Relaxed structures: RbCrVCl6

The outermost plane of Cl on both faces of a (11-20) film of RbCrVCl6 was replaced by F, Br or I. The film has 27 atoms in its cell. They relaxed, at the in-plane lattice that an earlier step gave it.

A (11-20) film of RbCrVCl6, about 9 Å thick, spin-polarized, relaxed in PBEsol:
27
Lattice="7.3567 0 0 0 10.7326 0 0 0 21.4926" pbc="T T F"
Cl 2.461 3.234 6.329
Cl 2.34 7.467 6.429
Cl 2.077 0.042 6.932
Rb 0.245 5.223 7.438
Cr 3.419 1.775 7.736
V 3.332 8.987 7.774
Cl 4.87 -0.001 8.362
Cl 4.879 3.425 8.63
Cl 4.838 7.326 8.684
Cl 2.22 2.017 9.782
Cl 2.249 8.751 9.805
Cl 2.267 5.4 10.02
Rb 0 0.045 10.746
V 3.678 3.599 10.746
Cr 3.678 7.125 10.746
Cl 5.09 5.4 11.473
Cl 5.137 2.017 11.711
Cl 5.108 8.751 11.688
Cl 2.519 7.326 12.808
Cl 2.477 3.425 12.863
Cl 2.487 -0.001 13.131
V 4.024 8.987 13.718
Cr 3.938 1.775 13.756
Rb 7.112 5.223 14.055
Cl 5.28 0.042 14.561
Cl 5.016 7.467 15.064
Cl 4.896 3.234 15.164

A (11-20) film of RbCrVCl6, about 9 Å thick, spin-polarized, relaxed in r2SCAN:
27
Lattice="7.3567 0 0 0 10.7326 0 0 0 21.4926" pbc="T T F"
Cl 2.535 3.3 6.281
Cl 2.415 7.395 6.34
Cl 2.124 0.051 6.826
Rb 0.19 5.257 7.353
Cr 3.471 1.789 7.678
V 3.395 8.962 7.69
Cl 4.946 0.004 8.305
Cl 4.975 3.405 8.618
Cl 4.911 7.29 8.714
Cl 2.216 1.998 9.691
Cl 2.265 8.762 9.77
Cl 2.268 5.434 9.956
Rb 0 0.041 10.746
V 3.678 3.592 10.746
Cr 3.678 7.133 10.746
Cl 5.088 5.434 11.536
Cl 5.092 8.762 11.723
Cl 5.141 1.998 11.801
Cl 2.446 7.29 12.779
Cl 2.382 3.405 12.874
Cl 2.411 0.004 13.188
Cr 3.886 1.789 13.815
V 3.961 8.962 13.803
Rb 7.166 5.257 14.14
Cl 5.232 0.051 14.667
Cl 4.822 3.3 15.212
Cl 4.942 7.395 15.153

A (11-20) film of RbCrVCl6, about 9 Å thick, with F for the outermost Cl, spin-polarized, relaxed in PBEsol:
27
Lattice="7.3567 0 0 0 10.7326 0 0 0 21.8474" pbc="T T F"
F 3.479 7.946 6.456
F 2.812 2.853 6.693
Rb 3.082 5.381 6.967
Cl 2.308 10.7 6.979
Cr 3.562 1.707 7.919
V 3.613 9.01 7.932
Cl 5.026 10.726 8.647
Cl 4.927 3.424 8.825
Cl 4.99 7.292 8.95
Cl 2.323 8.74 9.839
Cl 2.245 1.981 9.92
Cl 2.302 5.385 10.116
Rb 0 0.019 10.924
V 3.678 3.577 10.924
Cr 3.678 7.101 10.924
Cl 5.055 5.385 11.732
Cl 5.112 1.981 11.927
Cl 5.034 8.74 12.009
Cl 2.367 7.292 12.897
Cl 2.429 3.424 13.022
Cl 2.331 10.726 13.201
Cr 3.795 1.707 13.929
V 3.743 9.01 13.915
Rb 4.275 5.381 14.88
Cl 5.048 10.7 14.869
F 4.545 2.853 15.154
F 3.877 7.946 15.391

A (11-20) film of RbCrVCl6, about 9 Å thick, with F for the outermost Cl, spin-polarized, relaxed in r2SCAN:
27
Lattice="7.3567 0 0 0 10.7326 0 0 0 21.8474" pbc="T T F"
F 3.589 7.922 6.409
F 2.785 2.857 6.637
Rb 2.987 5.394 6.886
Cl 2.329 10.676 6.899
Cr 3.583 1.72 7.849
V 3.683 9.009 7.884
Cl 5.13 0.009 8.537
Cl 4.958 3.45 8.765
Cl 5.039 7.261 8.978
Cl 2.337 8.75 9.811
Cl 2.227 1.953 9.86
Cl 2.286 5.424 10.084
Rb 0 0.004 10.924
V 3.678 3.568 10.924
Cr 3.678 7.103 10.924
Cl 5.071 5.424 11.764
Cl 5.13 1.953 11.988
Cl 5.02 8.75 12.036
Cl 2.318 7.261 12.869
Cl 2.399 3.45 13.083
Cl 2.227 0.009 13.311
Cr 3.774 1.72 13.999
V 3.674 9.009 13.963
Cl 5.027 10.676 14.948
Rb 4.37 5.394 14.962
F 4.572 2.857 15.21
F 3.768 7.922 15.438

A (11-20) film of RbCrVCl6, about 9 Å thick, with Br for the outermost Cl, spin-polarized, relaxed in PBEsol:
27
Lattice="7.3567 0 0 0 10.7326 0 0 0 21.8474" pbc="T T F"
Br 2.558 3.305 6.323
Br 2.487 7.398 6.398
Cl 2.159 0.04 7.084
Rb 0.157 5.245 7.623
Cr 3.482 1.77 7.909
V 3.416 8.994 7.94
Cl 4.938 10.73 8.545
Cl 4.923 3.414 8.838
Cl 4.901 7.332 8.899
Cl 2.237 2.009 9.927
Cl 2.273 8.748 9.936
Cl 2.292 5.397 10.151
Rb 0 0.039 10.924
V 3.678 3.594 10.924
Cr 3.678 7.124 10.924
Cl 5.064 5.397 11.697
Cl 5.119 2.009 11.92
Cl 5.084 8.748 11.912
Cl 2.456 7.332 12.948
Cl 2.434 3.414 13.009
Cl 2.419 10.73 13.302
Cr 3.875 1.77 13.938
V 3.941 8.994 13.907
Rb 7.2 5.245 14.224
Cl 5.198 0.04 14.763
Br 4.87 7.398 15.449
Br 4.799 3.305 15.524

A (11-20) film of RbCrVCl6, about 9 Å thick, with Br for the outermost Cl, spin-polarized, relaxed in r2SCAN:
27
Lattice="7.3567 0 0 0 10.7326 0 0 0 21.8474" pbc="T T F"
Br 2.744 3.364 6.23
Br 2.635 7.338 6.28
Cl 2.268 0.053 6.955
Rb 0.179 5.257 7.474
Cr 3.591 1.785 7.843
V 3.52 8.972 7.855
Cl 5.057 10.727 8.494
Cl 5.061 3.389 8.855
Cl 4.998 7.299 8.95
Cl 2.255 1.989 9.808
Cl 2.302 8.769 9.885
Cl 2.309 5.434 10.068
Rb 0 0.051 10.924
V 3.678 3.586 10.924
Cr 3.678 7.137 10.924
Cl 5.048 5.434 11.78
Cl 5.102 1.989 12.039
Cl 5.054 8.769 11.962
Cl 2.358 7.299 12.897
Cl 2.296 3.389 12.992
Cl 2.3 10.727 13.354
Cr 3.765 1.785 14.004
V 3.837 8.972 13.992
Rb 7.177 5.257 14.374
Cl 5.088 0.053 14.893
Br 4.613 3.364 15.617
Br 4.722 7.338 15.567

A (11-20) film of RbCrVCl6, about 9 Å thick, with I for the outermost Cl, spin-polarized, relaxed in PBEsol:
27
Lattice="7.3567 0 0 0 10.7326 0 0 0 21.8474" pbc="T T F"
I 4.469 7.544 5.935
I 2.64 3.438 6.192
Cl 2.75 10.607 6.913
Rb 7.265 5.434 7.566
Cr 3.745 1.748 7.854
V 4.25 9.085 7.971
Cl 5.568 0.21 8.203
Cl 5.05 3.387 8.939
Cl 5.797 7.807 9.252
Cl 2.64 8.53 9.485
Cl 2.368 1.773 9.837
Cl 2.382 5.239 9.99
V 3.678 3.428 10.924
Cr 3.678 6.941 10.924
Rb 0 10.285 10.924
Cl 4.975 5.239 11.857
Cl 4.989 1.773 12.011
Cl 4.716 8.53 12.362
Cl 1.56 7.807 12.595
Cl 2.307 3.387 12.909
Cl 1.789 0.21 13.645
V 3.107 9.085 13.876
Cr 3.612 1.748 13.994
Rb 0.091 5.434 14.282
Cl 4.607 10.607 14.935
I 4.717 3.438 15.655
I 2.888 7.544 15.912

A (11-20) film of RbCrVCl6, about 9 Å thick, with I for the outermost Cl, spin-polarized, relaxed in r2SCAN:
27
Lattice="7.3567 0 0 0 10.7326 0 0 0 21.8474" pbc="T T F"
I 4.445 7.527 5.843
I 2.726 3.475 6.022
Cl 2.737 10.608 6.836
Rb 7.324 5.416 7.473
Cr 3.751 1.772 7.777
V 4.274 9.061 7.914
Cl 5.62 0.187 8.131
Cl 5.09 3.394 8.911
Cl 5.815 7.764 9.219
Cl 2.624 8.58 9.453
Cl 2.362 1.753 9.788
Cl 2.358 5.25 9.957
V 3.678 3.425 10.924
Cr 3.678 6.955 10.924
Rb 0 10.301 10.924
Cl 4.999 5.25 11.891
Cl 4.995 1.753 12.059
Cl 4.732 8.58 12.394
Cl 1.542 7.764 12.628
Cl 2.266 3.394 12.936
Cl 1.737 0.187 13.716
V 3.083 9.061 13.934
Cr 3.606 1.772 14.07
Rb 0.032 5.416 14.374
Cl 4.62 10.608 15.011
I 4.63 3.475 15.826
I 2.912 7.527 16.004
